Relaxed structures: ThSe2Cl2

Sheets with different numbers of (001) layers were taken from layered ThSe2Cl2, stacked as in the bulk. Indices refer to the conventional cell of the ordered crystal (C2/m). Each sheet stands free in vacuum, and its atoms and in-plane lattice relaxed.

A sheet of ThSe2Cl2 (C2/m), 1 layer, relaxed in r2SCAN+D3(BJ):
10
Lattice="6.9744 0 0 -3.4872 6.6568 0 0 0 17.5332" pbc="T T F"
Se 6.803 0 6.53
Cl 2.166 2.83 7.161
Cl -1.321 3.826 7.161
Se 4.907 0 7.935
Th 0 1.97 8.767
Th 3.487 4.687 8.767
Se 2.067 0 9.598
Cl 4.808 2.83 10.372
Cl 1.321 3.826 10.372
Se 0.171 0 11.003

A sheet of ThSe2Cl2 (C2/m), 1 layer, relaxed in rVV10:
10
Lattice="6.9888 0 0 -3.4944 6.7093 0 0 0 17.5332" pbc="T T F"
Se 6.795 0 6.498
Cl 2.179 2.846 7.139
Cl -1.315 3.863 7.139
Se 4.878 0 7.967
Th 0 1.985 8.767
Th 3.494 4.724 8.767
Se 2.111 0 9.566
Cl 4.81 2.846 10.394
Cl 1.315 3.863 10.394
Se 0.194 0 11.035

A sheet of ThSe2Cl2 (C2/m), 2 layers, relaxed in r2SCAN+D3(BJ):
20
Lattice="6.9623 0 0 -3.4812 6.6641 0 0 0 23.8532" pbc="T T F"
Se 6.786 0 6.49
Cl 2.172 2.828 7.12
Cl -1.309 3.836 7.12
Se 4.896 0 7.906
Th 0.004 1.971 8.723
Th 3.486 4.693 8.723
Se 2.071 0 9.564
Cl 4.805 2.841 10.322
Cl 1.324 3.824 10.322
Se 0.163 0 10.959
Se 4.371 0 12.895
Cl -0.271 2.841 13.531
Cl 3.21 3.824 13.531
Se 2.463 0 14.289
Th 4.53 1.971 15.13
Th 1.049 4.693 15.13
Se 6.601 0 15.948
Cl 2.362 2.828 16.733
Cl -1.119 3.836 16.733
Se 4.711 0 17.363

A sheet of ThSe2Cl2 (C2/m), 2 layers, relaxed in rVV10:
20
Lattice="6.9726 0 0 -3.4863 6.7283 0 0 0 23.8532" pbc="T T F"
Se 6.762 0 6.493
Cl 2.18 2.849 7.134
Cl -1.306 3.879 7.134
Se 4.855 0 7.98
Th -0.001 1.988 8.758
Th 3.485 4.74 8.758
Se 2.11 0 9.565
Cl 4.797 2.864 10.375
Cl 1.311 3.864 10.375
Se 0.18 0 11.032
Se 4.361 0 12.821
Cl -0.256 2.864 13.478
Cl 3.23 3.864 13.478
Se 2.431 0 14.288
Th 4.542 1.988 15.095
Th 1.056 4.74 15.095
Se 6.659 0 15.873
Cl 2.361 2.849 16.719
Cl -1.125 3.879 16.719
Se 4.752 0 17.36

A sheet of ThSe2Cl2 (C2/m), 3 layers, relaxed in r2SCAN+D3(BJ):
30
Lattice="6.9581 0 0 -3.479 6.6698 0 0 0 30.1732" pbc="T T F"
Se 6.818 0 6.484
Cl 2.212 2.828 7.116
Cl -1.267 3.842 7.116
Se 4.929 0 7.901
Th 0.041 1.971 8.717
Th 3.52 4.699 8.717
Se 2.107 0 9.557
Cl 4.837 2.842 10.314
Cl 1.358 3.828 10.314
Se 0.201 0 10.953
Se 4.361 0 12.855
Cl -0.259 2.834 13.493
Cl 3.22 3.835 13.493
Se 2.461 0 14.261
Th 4.531 1.972 15.087
Th 1.052 4.698 15.087
Se 6.602 0 15.912
Cl 2.364 2.834 16.68
Cl -1.115 3.835 16.68
Se 4.702 0 17.318
Se 1.904 0 19.22
Cl 4.226 2.842 19.859
Cl 0.747 3.828 19.859
Se 6.956 0 20.616
Th 2.063 1.971 21.456
Th -1.416 4.699 21.456
Se 4.134 0 22.272
Cl -0.107 2.828 23.057
Cl 3.372 3.842 23.057
Se 2.245 0 23.689

A sheet of ThSe2Cl2 (C2/m), 3 layers, relaxed in rVV10:
30
Lattice="6.9672 0 0 -3.4836 6.7351 0 0 0 30.1732" pbc="T T F"
Se 6.811 0 6.498
Cl 2.233 2.851 7.14
Cl -1.25 3.884 7.14
Se 4.903 0 7.982
Th 0.05 1.989 8.763
Th 3.534 4.746 8.763
Se 2.159 0 9.571
Cl 4.841 2.866 10.379
Cl 1.357 3.87 10.379
Se 0.231 0 11.04
Se 4.343 0 12.814
Cl -0.247 2.858 13.474
Cl 3.236 3.877 13.474
Se 2.422 0 14.296
Th 4.537 1.989 15.087
Th 1.054 4.746 15.087
Se 6.653 0 15.877
Cl 2.355 2.858 16.7
Cl -1.129 3.877 16.7
Se 4.732 0 17.359
Se 1.877 0 19.134
Cl 4.234 2.866 19.794
Cl 0.75 3.87 19.794
Se 6.916 0 20.602
Th 2.057 1.989 21.41
Th -1.426 4.746 21.41
Se 4.172 0 22.191
Cl -0.125 2.851 23.033
Cl 3.358 3.884 23.033
Se 2.263 0 23.676
